Relaxed structures: Rb3NaAg2Bi2

In Rb3NaAg2Bi2, every Na atom was replaced by Li or Cs. Each began in the structure of Rb3NaAg2Bi2, and the atoms and the lattice relaxed within its symmetry.

Rb3NaAg2Bi2 (Pm), relaxed in LDA (GPAW):
{"group": "Pm", "cell": {"a": 6.401, "b": 6.107, "c": 7.041, "beta": 103.99}, "sites": [["Ag", "2c", 0.4644, 0.2437, 0.8088], ["Bi", "1a", 0.1909, 0, 0.5329], ["Bi", "1b", 0.6952, 0.5, 0.0998], ["Na", "1b", 0.2852, 0.5, 0.3435], ["Rb", "1a", 0.0135, 0, 0.9981], ["Rb", "1a", 0.6342, 0, 0.3224], ["Rb", "1b", 0.9144, 0.5, 0.6529]]}

Rb3NaAg2Bi2 (Pm), relaxed in r2SCAN (GPAW):
{"group": "Pm", "cell": {"a": 6.625, "b": 6.322, "c": 7.252, "beta": 103.26}, "sites": [["Ag", "2c", 0.4616, 0.242, 0.8098], ["Bi", "1a", 0.1963, 0, 0.5357], ["Bi", "1b", 0.6857, 0.5, 0.0942], ["Na", "1b", 0.2875, 0.5, 0.3407], ["Rb", "1a", 0.0145, 0, 0.0008], ["Rb", "1a", 0.6398, 0, 0.3249], ["Rb", "1b", 0.9153, 0.5, 0.6512]]}

Rb3NaAg2Bi2 (Pm), relaxed in optB88-vdW (SIESTA):
{"group": "Pm", "cell": {"a": 6.605, "b": 6.346, "c": 7.167, "beta": 103.45}, "sites": [["Ag", "2c", 0.4637, 0.2459, 0.8074], ["Bi", "1a", 0.1837, 0, 0.5294], ["Bi", "1b", 0.7022, 0.5, 0.1052], ["Na", "1b", 0.2911, 0.5, 0.3411], ["Rb", "1a", 0.0093, 0, 0.9953], ["Rb", "1a", 0.6281, 0, 0.3244], ["Rb", "1b", 0.9205, 0.5, 0.6568]]}

Rb3CsAg2Bi2 (Pm), relaxed in LDA (GPAW):
{"group": "Pm", "cell": {"a": 6.67, "b": 6.458, "c": 7.102, "beta": 106.12}, "sites": [["Ag", "2c", 0.8243, 0.251, 0.457], ["Bi", "1a", 0.5677, 0, 0.1898], ["Bi", "1b", 0.0749, 0.5, 0.7312], ["Cs", "1b", 0.2898, 0.5, 0.2882], ["Rb", "1a", 0.3455, 0, 0.6236], ["Rb", "1a", 0.9978, 0, 0.9556], ["Rb", "1b", 0.6429, 0.5, 0.9598]]}

Rb3CsAg2Bi2 (Pm), relaxed in r2SCAN (GPAW):
{"group": "Pm", "cell": {"a": 6.881, "b": 6.743, "c": 7.35, "beta": 106.01}, "sites": [["Ag", "2c", 0.824, 0.2494, 0.4585], ["Bi", "1a", 0.5744, 0, 0.1938], ["Bi", "1b", 0.068, 0.5, 0.7262], ["Cs", "1b", 0.2899, 0.5, 0.2877], ["Rb", "1a", 0.0011, 0, 0.9544], ["Rb", "1a", 0.346, 0, 0.6236], ["Rb", "1b", 0.6396, 0.5, 0.9595]]}

Rb3CsAg2Bi2 (Pm), relaxed in rMS-RPBEl (VASP):
{"group": "Pm", "cell": {"a": 7.124, "b": 7.074, "c": 7.418, "beta": 107.42}, "sites": [["Ag", "2c", 0.8248, 0.2472, 0.4582], ["Bi", "1a", 0.5798, 0, 0.2032], ["Bi", "1b", 0.0594, 0.5, 0.7152], ["Cs", "1b", 0.3006, 0.5, 0.2912], ["Rb", "1a", 0.3385, 0, 0.6225], ["Rb", "1a", 0.9951, 0, 0.9551], ["Rb", "1b", 0.6443, 0.5, 0.9587]]}

Rb3CsAg2Bi2 (Pm), relaxed in optB88-vdW (SIESTA):
{"group": "Pm", "cell": {"a": 6.876, "b": 6.672, "c": 7.229, "beta": 105.12}, "sites": [["Ag", "2c", 0.8242, 0.2478, 0.4576], ["Bi", "1a", 0.5597, 0, 0.1838], ["Bi", "1b", 0.0799, 0.5, 0.7343], ["Cs", "1b", 0.2916, 0.5, 0.2903], ["Rb", "1a", 0.3476, 0, 0.624], ["Rb", "1a", 0.9948, 0, 0.9625], ["Rb", "1b", 0.6451, 0.5, 0.9522]]}
